Relaxed structures: PrTiGe

Biaxial strain was applied to PrTiGe in the (100) plane. Positive strain is tensile. The atoms and the rest of the lattice relaxed, so that the only stress is the imposed one.

PrTiGe (P4/nmm), spin-polarized, relaxed in PBEsol (VASP):
{"group": "P4/nmm", "origin": 2, "cell": {"a": 4.044, "c": 7.752}, "sites": [["Ge", "2c", 0.25, 0.25, 0.2267], ["Pr", "2c", 0.25, 0.25, 0.6485], ["Ti", "2a", 0.25, 0.75, 0]]}

PrTiGe (P4/nmm), +0.8% biaxial strain in the (100) plane, spin-polarized, relaxed in PBEsol (VASP):
{"group": "Pmmn", "origin": 2, "cell": {"a": 3.967, "b": 4.079, "c": 7.813}, "sites": [["Ge", "2b", 0.25, 0.75, 0.7724], ["Pr", "2b", 0.25, 0.75, 0.3578], ["Ti", "2a", 0.25, 0.25, 0.9972]]}

PrTiGe (P4/nmm), +1.6% biaxial strain in the (100) plane, spin-polarized, relaxed in PBEsol (VASP):
{"group": "Pmmn", "origin": 2, "cell": {"a": 3.931, "b": 4.111, "c": 7.875}, "sites": [["Ge", "2b", 0.25, 0.75, 0.7731], ["Pr", "2b", 0.25, 0.75, 0.357], ["Ti", "2a", 0.25, 0.25, 0.9955]]}

PrTiGe (P4/nmm), +2.4% biaxial strain in the (100) plane, spin-polarized, relaxed in PBEsol (VASP):
{"group": "Pmmn", "origin": 2, "cell": {"a": 3.896, "b": 4.144, "c": 7.937}, "sites": [["Ge", "2b", 0.25, 0.75, 0.7739], ["Pr", "2b", 0.25, 0.75, 0.3565], ["Ti", "2a", 0.25, 0.25, 0.9939]]}
